Relaxed structures from a DFT study of C on Zn's site in ZnTe (F-43m)

They can include metastable forms and reference structures, such as a clean host or a free molecule. Learned potentials proposed many of the starting structures, and made any amorphous part.

A periodic cell (CTe64Zn63), relaxed in r2SCAN+rVV10:
128
Lattice="-12.1628 0 12.1628 0 12.1628 12.1628 -12.1628 12.1628 0" pbc="T T T"
Zn -2.998 2.993 0.016
Zn -6.086 3.05 3.043
Zn -0.019 2.992 2.995
Zn -9.129 6.094 3.034
Zn -3.043 6.085 3.043
Zn -9.183 12.147 2.98
Te -4.564 4.566 4.565
Te -7.604 7.606 4.558
Te -10.654 10.642 4.56
Te -13.692 13.678 4.564
Zn -9.12 3.049 6.079
Zn -3.043 3.05 6.085
Zn -6.081 6.097 6.083
Zn -9.126 9.127 6.078
Zn -12.172 12.165 6.085
Zn -9.126 15.192 6.068
Te -7.599 4.566 7.601
Te -10.647 7.597 7.599
Te -4.556 7.607 7.607
Te -13.69 10.636 7.602
Te -7.602 10.644 7.602
Te -16.728 13.679 7.597
Te -10.645 13.68 7.601
Te -13.681 16.726 7.606
Zn -6.077 3.05 9.12
Zn -9.121 6.085 9.12
Zn -3.032 6.096 9.13
Zn -12.166 9.122 9.12
Zn -6.08 9.127 9.125
Zn -15.206 12.164 9.12
Zn -9.125 12.165 9.123
Zn -12.162 15.205 9.124
Zn -6.074 15.193 9.122
Zn -12.148 2.993 9.166
Zn -2.982 12.147 9.181
Te -10.646 4.562 10.644
Te -13.688 7.598 10.638
Te -7.6 7.597 10.647
Te -16.724 10.635 10.636
Te -10.644 10.638 10.643
Te -19.76 13.679 10.634
Te -13.682 13.679 10.643
Te -7.602 13.681 10.645
Te -16.718 16.726 10.645
Te -10.643 16.725 10.643
Te -13.676 19.779 10.649
Te -4.561 10.641 10.653
Zn -9.168 2.992 12.143
Zn -12.165 6.091 12.162
Zn -15.205 9.122 12.16
Zn -9.122 9.122 12.164
Zn -18.239 12.165 12.155
Zn -12.164 12.162 12.163
Zn -6.086 12.165 12.171
Zn -15.201 15.205 12.164
Zn -9.125 15.205 12.161
Zn -18.251 18.233 12.171
Zn -12.16 18.255 12.166
Zn -15.175 21.32 12.181
C -12.159 24.31 12.167
Te -22.945 13.568 13.542
Te -13.617 22.908 13.612
Te -13.682 4.562 13.681
Te -16.726 7.597 13.679
Te -10.639 7.598 13.687
Te -19.765 10.642 13.672
Te -13.683 10.637 13.683
Te -7.602 10.636 13.689
Te -16.723 13.681 13.681
Te -10.643 13.679 13.683
Te -4.565 13.68 13.692
Te -19.792 16.686 13.669
Te -13.682 16.724 13.684
Te -7.606 16.726 13.682
Te -16.715 19.766 13.682
Te -10.646 19.78 13.68
Zn -18.247 9.127 15.2
Zn -12.161 9.122 15.205
Zn -15.201 12.166 15.202
Zn -9.121 12.165 15.205
Zn -18.257 15.193 15.199
Zn -12.164 15.205 15.202
Zn -21.292 18.223 15.196
Zn -15.21 18.237 15.207
Zn -18.249 21.273 15.205
Zn -12.183 21.322 15.173
Zn -15.194 24.315 15.191
Te -13.678 7.597 16.727
Te -16.722 10.644 16.724
Te -10.636 10.636 16.724
Te -19.797 13.658 16.69
Te -13.679 13.68 16.725
Te -7.598 13.68 16.729
Te -22.818 16.686 16.696
Te -16.727 16.703 16.724
Te -10.644 16.727 16.722
Te -19.77 19.741 16.718
Te -13.684 19.767 16.711
Te -16.718 22.789 16.717
Zn -15.2 9.127 18.248
Zn -18.245 12.171 18.243
Zn -12.153 12.165 18.243
Zn -24.316 18.233 18.238
Zn -18.246 18.227 18.242
Zn -12.174 18.235 18.249
Zn -21.283 21.272 18.239
Zn -15.206 21.273 18.247
Zn -18.245 24.309 18.244
Zn -15.203 15.193 18.252
Te -13.672 10.641 19.767
Te -16.692 13.659 19.796
Te -10.632 13.68 19.764
Te -19.764 16.703 19.761
Te -13.673 16.686 19.791
Te -16.722 19.742 19.767
Te -22.805 19.766 19.774
Te -19.771 22.788 19.771
Zn -21.28 18.236 21.279
Zn -15.2 18.226 21.288
Zn -24.305 21.321 21.315
Zn -18.242 21.272 21.283
Zn -21.294 24.315 21.297
Te -16.698 16.686 22.815
Te -19.776 19.765 22.805
Te -13.543 13.564 22.947
Te -22.873 22.907 22.873
Zn -18.239 18.234 24.316
Zn -21.313 21.321 24.306

A periodic cell (CTe64Zn63, charge -2, net moment 2 μB), relaxed in r2SCAN+rVV10:
128
Lattice="-12.1628 0 12.1628 0 12.1628 12.1628 -12.1628 12.1628 0" pbc="T T T"
Zn -9.111 6.058 3.067
Te -4.548 4.564 4.547
Te -7.593 7.629 4.541
Te -10.648 10.65 4.525
Te -13.672 13.677 4.518
Zn -9.104 3.086 6.042
Zn -12.169 12.165 6.04
Zn -15.163 15.189 6.038
Zn -12.184 6.078 6.108
Zn -6.059 6.121 6.056
Zn -9.141 9.152 6.055
Zn -18.288 12.147 6.144
Te -7.575 4.598 7.579
Te -10.633 7.605 7.598
Te -4.541 7.626 7.594
Te -13.681 10.64 7.596
Te -7.594 10.641 7.595
Te -16.7 13.696 7.582
Te -10.646 13.673 7.595
Te -13.676 16.724 7.588
Zn -9.035 0.293 9.11
Zn -5.977 3.141 9.089
Zn -9.127 6.074 9.134
Zn -3.022 6.098 9.114
Zn -18.273 9.142 9.134
Zn -12.168 9.118 9.116
Zn -6.054 9.152 9.142
Zn -15.204 12.163 9.112
Zn -9.115 12.168 9.115
Zn -12.155 15.207 9.114
Zn -9.12 18.231 9.114
Zn -12.19 21.208 9.092
C -22.381 11.89 10.511
Te -10.627 4.533 10.63
Te -13.675 7.589 10.643
Te -7.589 7.604 10.641
Te -16.72 10.644 10.641
Te -10.637 10.637 10.64
Te -13.68 13.681 10.641
Te -19.608 13.866 10.644
Te -10.646 16.723 10.649
Te -4.523 10.646 10.65
Te -7.591 13.669 10.65
Te -16.68 16.777 10.659
Te -13.735 19.739 10.676
Zn -12.148 6.038 12.15
Zn -18.271 12.186 12.129
Zn -6.055 18.204 12.15
Zn -15.201 9.116 12.151
Zn -9.114 9.118 12.169
Zn -12.156 12.164 12.16
Zn -6.037 12.16 12.174
Zn -21.32 15.145 12.224
Zn -15.209 15.203 12.169
Zn -9.116 15.202 12.157
Zn -18.248 18.254 12.19
Zn -12.172 18.257 12.181
Zn -9.149 21.156 12.196
Zn -15.16 21.353 12.274
Te -22.909 13.544 13.488
Te -19.815 10.652 13.622
Te -13.668 4.522 13.666
Te -16.723 7.594 13.671
Te -10.639 7.591 13.678
Te -13.68 10.64 13.68
Te -7.592 10.638 13.687
Te -16.73 13.679 13.686
Te -10.638 13.679 13.689
Te -4.52 13.667 13.691
Te -19.774 16.733 13.693
Te -13.693 16.711 13.7
Te -7.593 16.708 13.692
Te -16.734 19.77 13.71
Te -13.671 22.911 13.688
Te -10.677 19.699 13.785
Zn -18.274 9.168 15.137
Zn -21.375 12.248 15.101
Zn -24.224 15.097 15.082
Zn -15.176 6.06 15.163
Zn -12.151 9.116 15.198
Zn -15.201 12.175 15.203
Zn -9.109 12.161 15.211
Zn -18.261 15.209 15.207
Zn -12.166 15.203 15.215
Zn -6.046 15.176 15.182
Zn -21.286 18.24 15.222
Zn -15.215 18.249 15.223
Zn -18.252 21.278 15.233
Zn -12.275 21.338 15.181
Zn -15.226 24.229 15.24
Te -13.681 7.595 16.71
Te -16.725 10.638 16.702
Te -10.639 10.64 16.721
Te -19.779 13.656 16.697
Te -13.683 13.677 16.735
Te -7.585 13.682 16.726
Te -22.815 16.683 16.69
Te -16.732 16.714 16.737
Te -10.655 16.737 16.728
Te -19.783 19.766 16.758
Te -13.702 19.756 16.756
Te -16.777 22.792 16.795
Zn -12.147 6.056 18.202
Zn -15.171 9.159 18.24
Zn -18.242 12.175 18.228
Zn -21.285 15.189 18.216
Zn -9.12 9.155 18.276
Zn -12.134 12.178 18.265
Zn -15.205 15.207 18.265
Zn -18.255 18.235 18.26
Zn -15.227 21.268 18.269
Te -10.643 13.79 19.685
Te -22.802 19.735 19.739
Te -13.662 10.656 19.781
Te -16.71 13.656 19.769
Te -19.768 16.692 19.766
Te -13.688 16.713 19.793
Te -16.751 19.755 19.798
Te -19.827 22.851 19.843
Zn -12.229 15.129 21.35
Zn -18.223 15.188 21.283
Zn -15.217 18.225 21.3
Zn -15.121 12.253 21.364
Te -16.694 16.67 22.822
Te -19.751 19.726 22.807
Te -13.508 13.523 22.921
Te -23.333 22.391 23.316
Zn -15.089 15.086 24.24

A periodic cell (CTe64Zn63, charge -3, net moment 1 μB), relaxed in r2SCAN+rVV10:
128
Lattice="-12.1628 0 12.1628 0 12.1628 12.1628 -12.1628 12.1628 0" pbc="T T T"
Zn -9.235 12.214 2.983
Te -7.626 7.632 4.547
Te -13.7 13.686 4.545
Te -4.577 4.576 4.559
Te -10.688 10.613 4.551
Zn -6.106 0.027 6.085
Zn -3.024 3.052 6.057
Zn -6.088 6.129 6.066
Zn -9.193 9.108 6.095
Zn -12.198 12.151 6.057
Zn -6.114 12.167 6.098
Zn -9.146 15.198 6.071
Te -7.586 4.587 7.573
Te -10.686 7.542 7.613
Te -4.56 7.632 7.598
Te -13.702 10.62 7.611
Te -7.636 10.614 7.614
Te -16.713 13.705 7.589
Te -10.673 13.672 7.603
Te -13.685 16.745 7.6
Zn -8.971 0.103 8.97
Zn -6.014 3.127 9.114
Zn -9.217 5.95 9.143
Zn -3.03 6.124 9.129
Zn -18.229 9.101 9.132
Zn -12.186 9.081 9.132
Zn -15.219 12.163 9.113
Zn -9.144 12.159 9.126
Zn -12.173 15.217 9.123
Zn -6.087 15.194 9.133
Zn -9.142 18.256 9.124
Zn -6.128 9.087 9.157
Zn -3.052 12.211 9.168
Zn -12.144 21.308 9.185
Zn -11.444 1.708 10.132
Te -10.7 4.357 10.624
Te -13.689 7.539 10.645
Te -7.669 7.53 10.633
Te -4.595 10.59 10.646
Te -13.704 13.69 10.645
Te -19.646 13.803 10.627
Te -16.719 10.635 10.652
Te -10.669 10.629 10.65
Te -7.625 13.672 10.656
Te -10.669 16.738 10.659
Te -16.693 16.782 10.658
Te -13.732 19.779 10.676
Zn -12.154 5.949 12.123
Zn -15.191 9.094 12.147
Zn -18.268 12.194 12.137
Zn -3.081 15.209 12.129
Zn -9.221 21.322 12.116
Zn -6.106 6.09 12.187
Zn -9.142 9.089 12.162
Zn -6.068 12.149 12.165
Zn -12.184 12.167 12.172
Zn -15.225 15.216 12.181
Zn -9.136 15.214 12.169
Zn -12.199 18.278 12.189
Zn -6.12 18.266 12.151
Zn -21.287 15.151 12.255
Zn -15.177 21.365 12.282
Te -19.814 10.669 13.648
Te -22.912 13.583 13.569
Te -13.71 4.535 13.704
Te -10.667 7.544 13.656
Te -16.745 7.61 13.683
Te -13.695 10.63 13.692
Te -7.624 10.621 13.676
Te -16.731 13.675 13.699
Te -10.666 13.691 13.694
Te -4.599 13.687 13.71
Te -19.748 16.714 13.722
Te -13.708 16.723 13.707
Te -7.636 16.749 13.695
Te -16.748 19.761 13.702
Te -10.702 19.788 13.723
Te -13.688 22.895 13.726
Zn -24.259 15.127 15.133
Zn -15.207 6.085 15.193
Zn -12.149 9.096 15.185
Zn -18.285 9.17 15.168
Zn -15.203 12.18 15.226
Zn -9.13 12.158 15.2
Zn -18.256 15.187 15.246
Zn -12.188 15.213 15.242
Zn -6.098 15.208 15.189
Zn -21.293 18.228 15.209
Zn -15.258 18.233 15.236
Zn -9.18 18.282 15.199
Zn -18.263 21.278 15.218
Zn -12.345 21.292 15.222
Zn -15.247 24.264 15.219
Te -13.699 7.617 16.728
Te -16.743 10.649 16.729
Te -10.652 10.628 16.708
Te -19.807 13.649 16.723
Te -7.615 13.699 16.702
Te -22.833 16.713 16.719
Te -10.697 16.793 16.716
Te -19.781 19.747 16.737
Te -13.705 13.689 16.753
Te -16.731 16.686 16.773
Te -13.738 19.704 16.793
Te -16.778 22.799 16.768
Zn -12.154 6.104 18.237
Zn -9.125 9.134 18.241
Zn -9.129 15.287 18.159
Zn -15.172 9.184 18.274
Zn -12.11 12.212 18.267
Zn -18.26 18.226 18.26
Zn -15.257 21.264 18.262
Zn -15.147 15.272 18.355
Zn -12.323 18.133 18.368
Te -10.605 13.802 19.627
Te -19.72 22.775 19.75
Te -13.654 10.684 19.797
Te -16.75 13.675 19.762
Te -19.796 16.706 19.779
Te -16.73 19.717 19.796
Te -22.816 19.791 19.775
Te -13.56 16.522 19.968
Zn -15.146 18.138 21.209
C -10.391 12.207 22.424
Te -16.766 16.753 22.804
Te -19.805 19.791 22.81
Te -13.847 13.457 23.087
Te -23.352 22.684 23.313

A periodic cell (CTe64Zn63, charge -1, net moment 1 μB), relaxed in r2SCAN+rVV10:
128
Lattice="-12.1628 0 12.1628 0 12.1628 12.1628 -12.1628 12.1628 0" pbc="T T T"
Zn -2.971 2.967 0.024
Zn -15.167 12.156 3.041
Te -10.641 10.665 4.535
Te -4.564 4.562 4.558
Te -7.613 7.609 4.552
Te -13.668 13.704 4.553
Zn -3.033 3.042 6.073
Zn -6.092 6.091 6.071
Zn -15.197 9.114 6.087
Zn -9.152 9.136 6.059
Zn -18.234 12.147 6.086
Zn -12.167 12.168 6.061
Zn -6.094 12.16 6.067
Te -7.605 4.562 7.599
Te -10.651 7.592 7.598
Te -4.567 7.602 7.596
Te -13.677 10.642 7.603
Te -7.616 10.636 7.594
Te -16.721 13.685 7.602
Te -10.644 13.683 7.602
Te -13.684 16.731 7.601
Zn -6.088 3.041 9.128
Zn -15.185 6.051 9.136
Zn -9.143 6.063 9.129
Zn -3.031 6.102 9.131
Zn -18.233 9.112 9.125
Zn -12.164 9.118 9.122
Zn -6.09 9.127 9.12
Zn -15.202 12.163 9.12
Zn -9.122 12.169 9.12
Zn -12.16 15.212 9.119
Zn -12.141 2.956 9.198
Zn -21.279 12.146 9.158
Te -13.676 7.592 10.648
Te -7.611 7.591 10.637
Te -16.72 10.642 10.645
Te -10.638 10.637 10.645
Te -4.566 10.635 10.634
Te -13.678 13.684 10.644
Te -7.6 13.682 10.648
Te -16.722 16.729 10.639
Te -10.644 16.73 10.643
Te -13.687 19.794 10.637
Te -10.625 4.53 10.669
Te -19.769 13.701 10.655
C -0.719 11.424 11.452
Zn -12.176 18.272 12.148
Zn -12.16 6.055 12.164
Zn -6.098 6.069 12.167
Zn -15.203 9.118 12.16
Zn -9.12 9.115 12.168
Zn -3.05 9.14 12.192
Zn -18.261 12.168 12.158
Zn -12.161 12.162 12.162
Zn -6.07 12.153 12.159
Zn -15.205 15.211 12.164
Zn -9.124 15.21 12.159
Zn -21.337 15.134 12.266
Te -22.922 13.566 13.563
Te -13.677 22.884 13.584
Te -13.656 4.533 13.702
Te -16.724 7.593 13.678
Te -10.638 7.591 13.687
Te -13.679 10.637 13.685
Te -7.601 10.638 13.687
Te -19.785 10.662 13.683
Te -16.721 13.682 13.68
Te -10.641 13.68 13.683
Te -4.565 13.669 13.697
Te -19.764 16.709 13.69
Te -13.679 16.729 13.681
Te -7.605 16.73 13.68
Te -16.739 19.749 13.683
Te -10.655 19.79 13.668
Zn -21.345 12.262 15.136
Zn -24.217 15.136 15.149
Zn -12.192 21.36 15.148
Zn -15.193 6.065 15.187
Zn -18.264 9.134 15.177
Zn -12.157 9.115 15.205
Zn -15.203 12.167 15.203
Zn -9.119 12.162 15.207
Zn -18.241 15.206 15.213
Zn -12.166 15.208 15.202
Zn -6.083 15.204 15.198
Zn -21.274 18.235 15.212
Zn -15.203 18.251 15.206
Zn -9.142 18.267 15.184
Zn -18.238 21.283 15.209
Te -13.684 7.592 16.72
Te -16.729 10.635 16.711
Te -10.638 10.637 16.725
Te -19.768 13.681 16.717
Te -13.677 13.68 16.727
Te -7.595 13.677 16.731
Te -22.795 16.711 16.723
Te -16.708 16.72 16.733
Te -10.644 16.727 16.72
Te -19.754 19.76 16.733
Te -13.672 19.78 16.708
Te -16.706 22.801 16.725
Zn -15.201 9.129 18.241
Zn -21.272 15.205 18.245
Zn -9.129 15.203 18.245
Zn -24.314 18.234 18.23
Zn -12.182 18.233 18.249
Zn -12.166 12.152 18.258
Zn -15.195 15.199 18.26
Zn -18.231 18.241 18.254
Zn -21.276 21.283 18.251
Te -13.689 10.636 19.766
Te -16.734 13.669 19.754
Te -10.626 13.665 19.765
Te -19.752 16.721 19.778
Te -13.654 16.672 19.807
Te -16.702 19.744 19.781
Te -22.803 19.753 19.753
Te -19.755 22.799 19.778
Zn -15.199 12.182 21.294
Zn -18.228 15.2 21.293
Zn -21.278 18.253 21.284
Zn -24.289 21.309 21.285
Te -16.68 16.676 22.831
Te -19.769 19.776 22.814
Te -22.889 22.88 22.822
Te -13.611 13.513 22.891
Zn -18.232 18.233 24.308
Zn -21.328 21.351 24.291

A periodic cell (CTe64Zn63, charge +1, net moment 1 μB), relaxed in r2SCAN+rVV10:
128
Lattice="-12.1628 0 12.1628 0 12.1628 12.1628 -12.1628 12.1628 0" pbc="T T T"
Zn -3.008 3.008 0.046
Zn -9.157 9.158 0.029
Zn -3.017 0.033 3.016
Zn -0.051 3.011 3.013
Zn -6.09 3.053 3.048
Zn -9.117 6.081 3.045
Zn -6.078 9.119 3.048
Zn -12.134 9.159 3.004
Zn -9.168 12.13 2.995
Zn -3.05 6.094 3.052
Te -4.563 4.563 4.563
Te -7.602 7.601 4.561
Te -10.646 10.645 4.569
Te -13.685 13.678 4.577
Zn -9.114 3.054 6.072
Zn -3.049 3.055 6.091
Zn -6.081 6.09 6.082
Zn -15.202 9.124 6.082
Zn -9.116 9.119 6.084
Zn -3.046 9.12 6.079
Zn -12.162 12.164 6.103
Zn -9.125 15.201 6.079
Te -7.6 4.563 7.6
Te -10.648 7.601 7.599
Te -4.559 7.602 7.604
Te -13.687 10.637 7.604
Te -7.602 10.648 7.602
Te -16.725 13.678 7.601
Te -10.64 13.685 7.606
Te -13.676 16.726 7.604
Zn -9.146 0.033 9.146
Zn -12.115 3.01 9.15
Zn -6.072 3.054 9.115
Zn -15.2 6.079 9.124
Zn -9.112 6.094 9.112
Zn -3.045 6.082 9.118
Zn -18.243 9.124 9.123
Zn -12.162 9.126 9.124
Zn -6.084 9.12 9.116
Zn -15.202 12.166 9.124
Zn -9.125 12.164 9.125
Zn -12.164 15.204 9.126
Zn -6.08 15.201 9.125
Zn -9.123 18.243 9.123
Zn -0.028 9.162 9.16
Zn -2.995 12.129 9.167
Te -10.644 4.575 10.643
Te -13.687 7.602 10.639
Te -7.598 7.601 10.649
Te -16.721 10.637 10.639
Te -10.643 10.642 10.644
Te -4.569 10.646 10.647
Te -19.749 13.678 10.642
Te -13.681 13.68 10.644
Te -7.605 13.686 10.64
Te -16.722 16.726 10.65
Te -10.639 16.721 10.641
Te -13.678 19.756 10.647
Zn -9.153 3.009 12.114
Zn -3.004 9.16 12.134
C -12.162 0.005 12.164
Zn -12.163 6.105 12.163
Zn -15.201 9.126 12.164
Zn -9.124 9.127 12.162
Zn -18.222 12.164 12.165
Zn -12.163 12.165 12.162
Zn -6.103 12.165 12.162
Zn -15.199 15.203 12.162
Zn -9.126 15.203 12.165
Zn -18.243 18.247 12.172
Zn -12.162 18.227 12.163
Te -22.975 13.535 13.515
Te -13.545 22.959 13.545
Te -13.682 4.575 13.682
Te -16.726 7.601 13.678
Te -10.639 7.603 13.687
Te -19.756 10.645 13.68
Te -13.682 10.642 13.682
Te -7.603 10.638 13.687
Te -16.72 13.685 13.686
Te -10.643 13.68 13.682
Te -4.574 13.679 13.684
Te -19.796 16.689 13.675
Te -13.685 16.721 13.687
Te -7.601 16.725 13.677
Te -16.691 19.794 13.681
Te -10.645 19.755 13.681
Zn -9.126 6.078 15.2
Zn -12.164 9.127 15.202
Zn -6.083 9.123 15.202
Zn -15.2 12.164 15.2
Zn -9.124 12.166 15.201
Zn -18.247 15.201 15.2
Zn -12.161 15.203 15.199
Zn -15.203 18.243 15.202
Te -13.676 7.602 16.727
Te -16.723 10.648 16.724
Te -10.638 10.638 16.722
Te -19.8 13.673 16.688
Te -13.684 13.685 16.721
Te -7.599 13.677 16.725
Te -22.813 16.69 16.694
Te -16.724 16.718 16.724
Te -10.648 16.725 16.723
Te -19.765 19.759 16.723
Te -13.68 19.794 16.692
Te -16.697 22.804 16.698
Zn -9.123 9.123 18.243
Zn -18.244 12.17 18.244
Zn -12.163 12.165 18.223
Zn -15.2 15.201 18.245
Zn -24.317 18.248 18.246
Zn -18.244 18.243 18.244
Zn -12.17 18.247 18.243
Zn -18.244 24.319 18.244
Te -13.678 10.645 19.757
Te -16.687 13.674 19.801
Te -10.64 13.679 19.75
Te -19.763 16.718 19.764
Te -13.676 16.689 19.795
Te -22.807 19.794 19.799
Te -16.722 19.76 19.766
Te -19.79 22.804 19.791
Te -16.691 16.689 22.812
Te -19.795 19.793 22.808
Te -22.941 22.959 22.945
Te -13.514 13.534 22.973
Zn -18.243 18.247 24.317

A periodic cell (CTe64Zn63, charge -2, net moment 2 μB), relaxed in r2SCAN+rVV10 with forces of up to 0.11 eV/Å left:
128
Lattice="-12.1628 0 12.1628 0 12.1628 12.1628 -12.1628 12.1628 0" pbc="T T T"
Zn -9.128 9.148 0.074
Zn -3.048 6.08 3.034
Zn -9.232 12.241 3.018
Te -13.688 13.678 4.532
Te -4.578 4.564 4.557
Te -7.624 7.616 4.557
Te -10.675 10.61 4.55
Zn -3.029 3.034 6.046
Zn -6.088 6.108 6.069
Zn -9.182 9.106 6.098
Zn -12.188 12.149 6.053
Zn -6.117 12.171 6.105
Zn -9.145 15.213 6.082
Te -7.594 4.568 7.577
Te -10.683 7.545 7.611
Te -4.568 7.617 7.598
Te -13.695 10.623 7.603
Te -7.635 10.616 7.614
Te -16.719 13.686 7.582
Te -10.668 13.672 7.597
Te -13.692 16.73 7.589
Zn -9.034 0.19 8.974
Zn -6.037 3.084 9.104
Zn -9.207 5.963 9.128
Zn -3.048 6.092 9.114
Zn -18.245 9.12 9.138
Zn -12.184 9.086 9.129
Zn -6.133 9.082 9.148
Zn -0.063 9.126 9.116
Zn -15.211 12.158 9.107
Zn -9.144 12.16 9.124
Zn -12.175 15.208 9.114
Zn -6.096 15.208 9.133
Zn -9.152 18.265 9.133
Zn -3.08 12.227 9.161
Zn -11.508 1.868 10.062
C -10.493 0.162 10.343
Te -10.674 4.381 10.649
Te -13.691 7.547 10.641
Te -7.67 7.532 10.631
Te -10.669 10.632 10.644
Te -4.598 10.591 10.637
Te -13.705 13.688 10.641
Te -7.622 13.674 10.649
Te -10.666 16.728 10.649
Te -16.716 10.637 10.651
Te -19.678 13.769 10.656
Te -16.716 16.753 10.65
Te -13.736 19.761 10.658
Zn -12.175 5.965 12.131
Zn -6.105 6.09 12.178
Zn -15.193 9.094 12.15
Zn -9.148 9.095 12.155
Zn -6.073 12.148 12.156
Zn -18.241 12.181 12.15
Zn -12.185 12.164 12.164
Zn -15.218 15.215 12.175
Zn -9.134 15.206 12.162
Zn -12.187 18.266 12.168
Zn -6.117 18.267 12.162
Zn -21.285 15.168 12.298
Zn -15.191 21.346 12.253
Te -22.906 13.588 13.584
Te -13.623 22.858 13.644
Te -13.712 4.534 13.705
Te -10.669 7.549 13.653
Te -16.744 7.611 13.688
Te -13.7 10.635 13.688
Te -7.625 10.624 13.669
Te -19.78 10.696 13.704
Te -16.729 13.686 13.7
Te -10.666 13.687 13.684
Te -4.587 13.684 13.688
Te -19.738 16.728 13.734
Te -13.705 16.733 13.695
Te -7.627 16.734 13.689
Te -16.746 19.762 13.695
Te -10.685 19.773 13.716
Zn -24.256 15.143 15.143
Zn -15.183 24.276 15.147
Zn -9.13 6.084 15.213
Zn -18.266 9.148 15.201
Zn -12.162 9.094 15.178
Zn -6.097 9.126 15.21
Zn -15.208 12.177 15.221
Zn -9.133 12.157 15.19
Zn -12.186 15.21 15.223
Zn -6.091 15.195 15.185
Zn -15.248 18.243 15.233
Zn -9.157 18.261 15.199
Zn -12.313 21.289 15.214
Zn -18.248 15.197 15.256
Te -13.704 7.616 16.727
Te -10.659 10.629 16.7
Te -16.742 10.654 16.738
Te -19.799 13.67 16.738
Te -13.717 13.703 16.741
Te -7.618 13.689 16.701
Te -22.827 16.727 16.722
Te -10.699 16.784 16.711
Te -19.783 19.771 16.741
Te -16.746 22.816 16.723
Te -16.726 16.706 16.774
Te -13.729 19.718 16.782
Zn -12.167 6.1 18.236
Zn -9.133 9.149 18.247
Zn -12.147 12.193 18.227
Zn -6.102 12.172 18.232
Zn -9.125 15.284 18.151
Zn -15.252 21.28 18.245
Zn -15.192 9.165 18.267
Zn -18.261 18.245 18.259
Zn -15.15 15.287 18.353
Zn -12.314 18.144 18.358
Te -10.651 13.798 19.612
Te -13.69 10.702 19.779
Te -16.758 13.696 19.757
Te -19.798 16.731 19.782
Te -16.739 19.75 19.79
Te -22.827 19.792 19.775
Te -19.765 22.809 19.781
Te -13.567 16.548 19.959
Zn -15.157 18.164 21.204
Te -16.77 16.77 22.794
Te -19.811 19.802 22.823
Te -13.848 13.466 23.074
Te -23.223 22.662 23.204
Zn -15.247 15.234 24.278

A periodic cell (CTe64Zn63, charge -2, net moment 2 μB), relaxed in r2SCAN+rVV10 with forces of up to 0.10 eV/Å left:
128
Lattice="-12.1628 0 12.1628 0 12.1628 12.1628 -12.1628 12.1628 0" pbc="T T T"
Zn -3.059 0.291 3.049
Zn -6.15 3.11 3.069
Zn -9.115 6.067 3.056
Te -10.678 10.646 4.533
Te -4.582 4.592 4.591
Te -7.619 7.618 4.574
Te -13.674 13.812 4.672
Zn -3.059 3.096 6.144
Zn -6.102 6.112 6.11
Zn -9.17 9.15 6.074
Zn -12.188 12.174 6.061
Zn -6.095 12.171 6.098
Te -7.614 4.559 7.619
Te -10.651 7.584 7.614
Te -4.567 7.62 7.627
Te -13.685 10.636 7.606
Te -7.611 10.625 7.618
Te -16.739 13.682 7.607
Te -10.638 13.674 7.595
Te -13.664 16.746 7.614
Zn -3.049 6.061 9.111
Zn -12.175 9.111 9.128
Zn -15.214 12.158 9.118
Zn -9.121 12.171 9.125
Zn -12.157 15.199 9.114
Zn -9.156 6.051 9.163
Zn -6.065 9.154 9.18
Zn -18.282 15.172 9.15
Te -16.731 10.636 10.642
Te -10.642 10.633 10.647
Te -19.804 13.663 10.644
Te -13.682 13.673 10.643
Te -7.591 13.675 10.643
Te -16.733 16.704 10.639
Te -10.626 16.708 10.63
Te -13.65 19.699 10.559
Te -10.659 4.514 10.664
Te -13.685 7.586 10.651
Te -7.604 7.585 10.658
Te -4.525 10.649 10.69
Zn -18.232 6.09 12.14
Zn -15.208 21.164 12.126
Zn -12.177 6.036 12.18
Zn -15.212 9.117 12.158
Zn -9.123 9.112 12.178
Zn -18.288 12.156 12.156
Zn -12.164 12.156 12.171
Zn -6.056 12.178 12.195
Zn -15.209 15.197 12.171
Zn -9.11 15.201 12.159
Zn -18.276 18.194 12.181
Zn -12.147 18.248 12.151
Zn -21.404 15.078 12.256
Te -13.168 22.362 13.17
Te -22.993 13.528 13.579
Te -13.697 4.533 13.702
Te -16.732 7.605 13.694
Te -10.647 7.587 13.689
Te -19.802 10.643 13.678
Te -13.688 10.633 13.692
Te -7.6 10.637 13.688
Te -16.733 13.665 13.68
Te -10.636 13.676 13.688
Te -4.681 13.827 13.681
Te -19.798 16.664 13.672
Te -13.676 16.716 13.68
Te -7.616 16.754 13.67
Te -16.739 19.716 13.684
Te -10.562 19.705 13.658
C -13.935 24.086 13.892
Zn -21.378 12.244 15.119
Zn -15.196 6.074 15.201
Zn -18.273 9.15 15.19
Zn -12.156 9.117 15.215
Zn -15.211 12.166 15.215
Zn -9.114 12.158 15.217
Zn -24.259 15.138 15.156
Zn -18.271 15.179 15.208
Zn -12.168 15.198 15.214
Zn -21.263 18.23 15.196
Zn -15.208 18.219 15.213
Zn -12.127 21.173 15.219
Zn -18.204 21.305 15.197
Te -16.631 22.85 16.632
Te -13.688 7.605 16.739
Te -16.733 10.64 16.736
Te -10.638 10.636 16.735
Te -19.789 13.649 16.72
Te -13.675 13.666 16.738
Te -7.606 13.684 16.744
Te -22.796 16.723 16.706
Te -16.724 16.684 16.728
Te -10.637 16.706 16.74
Te -13.68 19.718 16.747
Te -19.729 19.759 16.698
Zn -21.282 15.208 18.228
Zn -24.297 18.248 18.233
Zn -18.231 18.233 18.232
Zn -21.255 21.268 18.228
Zn -15.197 21.308 18.207
Zn -18.173 24.299 18.175
Zn -15.187 9.151 18.276
Zn -12.152 12.157 18.292
Zn -15.205 15.18 18.274
Zn -9.149 15.173 18.288
Zn -12.176 18.197 18.283
Te -22.78 19.766 19.749
Te -16.697 19.761 19.732
Te -19.692 22.787 19.694
Te -13.676 10.643 19.805
Te -16.715 13.651 19.794
Te -10.64 13.664 19.81
Te -19.754 16.714 19.757
Te -13.669 16.667 19.803
Zn -18.226 15.21 21.285
Zn -15.196 18.232 21.265
Zn -21.269 18.25 21.272
Zn -24.219 21.34 21.324
Zn -18.228 21.27 21.258
Zn -21.246 24.217 21.251
Zn -15.116 12.246 21.383
Zn -12.255 15.08 21.408
Te -16.705 16.727 22.8
Te -19.748 19.768 22.785
Te -22.803 22.906 22.802
Te -13.575 13.528 23.001
Zn -21.327 21.342 24.222
Zn -15.156 15.141 24.262
